Relaxed structures: Bi2OSF2

Films of Bi2OSF2 with (110) faces were cut to different thicknesses. Each has the bulk's composition, and bare surfaces. Indices refer to the conventional cell of the ordered crystal (Pmc21). The in-plane lattice was held at the bulk's, and all atoms relaxed.

Bi2OSF2 (Pmc21), relaxed in r2SCAN:
{"group": "Pmc2_1", "cell": {"a": 3.798, "b": 7.688, "c": 7.277}, "sites": [["Bi", "2a", 0, 0.1134, 0.9959], ["Bi", "2b", 0.5, 0.3535, 0.6178], ["F", "2a", 0, 0.436, 0.4316], ["F", "2b", 0.5, 0.3077, 0.9687], ["O", "2a", 0, 0.1997, 0.7143], ["S", "2b", 0.5, 0.1059, 0.3699]]}

The (110) surface of Bi2OSF2 (Pmc21), 3.4 Å film, relaxed in PBEsol:
12
Lattice="7.0748 0 0 0 8.5562 0 0 0 15.9804" pbc="T T F"
F 0.274 4.58 6.485
S 2.15 0.177 6.911
Bi 3.536 2.324 7.331
O 5.172 0.664 7.541
Bi 4.342 7.196 7.545
F 2.908 5.045 7.636
F 6.446 6.866 8.345
O 1.634 2.691 8.439
Bi 0.805 4.716 8.436
Bi 7.074 1.031 8.649
S 5.688 3.177 9.07
F 3.811 7.331 9.496

The (110) surface of Bi2OSF2 (Pmc21), 3.4 Å film, relaxed in r2SCAN:
12
Lattice="7.2787 0 0 0 8.5732 0 0 0 15.9804" pbc="T T F"
F 0.372 4.774 6.48
S 2.244 8.572 6.995
Bi 3.478 2.141 7.267
F 3.001 5.091 7.599
Bi 4.577 7.124 7.566
O 5.24 0.645 7.688
O 1.601 2.716 8.293
Bi 0.937 4.811 8.414
F 6.64 6.843 8.381
Bi 7.117 1.221 8.713
S 5.883 3.363 8.985
F 4.012 7.161 9.501

The (110) surface of Bi2OSF2 (Pmc21), 6.9 Å film, relaxed in PBEsol:
24
Lattice="7.0748 0 0 0 8.5562 0 0 0 19.411" pbc="T T F"
F 6.186 5.424 6.93
F 6.056 8.446 6.9
S 2.556 8.078 7.096
O 1.447 2.546 7.472
Bi 3.482 1.831 7.752
Bi 0.983 4.623 8.024
Bi 4.727 6.948 8.08
F 3.471 4.577 8.353
Bi 0.173 0.769 8.637
O 5.035 0.32 9.185
S 6.11 3.264 9.194
F 0.076 6.915 9.219
S 2.572 1.768 10.217
O 1.498 4.713 10.226
F 3.614 6.674 10.192
Bi 3.71 4.263 10.774
F 7.008 0.455 11.058
Bi 1.19 6.64 11.332
Bi 4.521 0.409 11.387
Bi 7.019 3.202 11.659
O 4.985 2.486 11.939
S 6.093 5.511 12.315
F 2.519 5.143 12.511
F 2.648 8.164 12.481

The (110) surface of Bi2OSF2 (Pmc21), 6.9 Å film, relaxed in r2SCAN:
24
Lattice="7.2787 0 0 0 8.5732 0 0 0 19.411" pbc="T T F"
F 6.395 5.295 6.933
F 6.26 8.341 6.887
S 2.691 8.085 7.058
O 1.511 2.624 7.398
Bi 3.474 1.897 7.649
Bi 0.965 4.64 8.011
Bi 4.836 6.98 8.031
F 3.577 4.538 8.425
Bi 0.06 0.707 8.687
O 5.234 0.25 9.164
F 0.106 6.947 9.25
S 6.357 3.271 9.256
S 2.717 1.771 10.155
O 1.595 4.792 10.247
F 3.745 6.669 10.161
Bi 3.699 4.335 10.724
F 7.216 0.504 10.986
Bi 4.604 0.402 11.4
Bi 1.196 6.636 11.38
Bi 7.113 3.145 11.762
O 5.15 2.419 12.013
S 6.331 5.53 12.353
F 2.62 5.275 12.525
F 2.755 8.32 12.478

The (110) surface of Bi2OSF2 (Pmc21), 10.3 Å film, relaxed in PBEsol:
36
Lattice="7.0748 0 0 0 8.5562 0 0 0 22.8417" pbc="T T F"
F 6.091 8.526 6.697
S 2.552 8.28 6.796
F 6.297 5.187 6.96
O 1.367 2.588 7.498
Bi 3.446 1.973 7.715
Bi 4.585 7.048 7.873
Bi 0.829 4.651 8.313
Bi 0.2 0.786 8.409
F 3.363 4.373 8.538
O 5.024 0.31 8.978
S 6.131 3.103 9.391
F 6.81 6.573 9.452
F 3.312 6.893 9.663
S 2.607 1.623 10.234
O 1.504 4.625 10.731
F 6.95 0.431 10.791
Bi 3.631 4.041 10.969
Bi 4.598 0.132 11.201
Bi 1.061 6.578 11.64
Bi 0.093 2.669 11.873
O 5.042 2.085 12.111
F 3.412 6.279 12.051
S 6.144 5.087 12.608
F 6.85 8.373 13.179
F 3.273 0.137 13.39
S 2.594 3.607 13.451
O 1.487 6.4 13.864
F 6.901 2.337 14.304
Bi 3.738 5.924 14.432
Bi 4.366 2.059 14.529
Bi 1.048 8.219 14.969
Bi 6.983 4.737 15.127
O 4.904 4.122 15.343
F 2.76 1.523 15.881
S 6.089 6.986 16.046
F 2.553 6.74 16.144
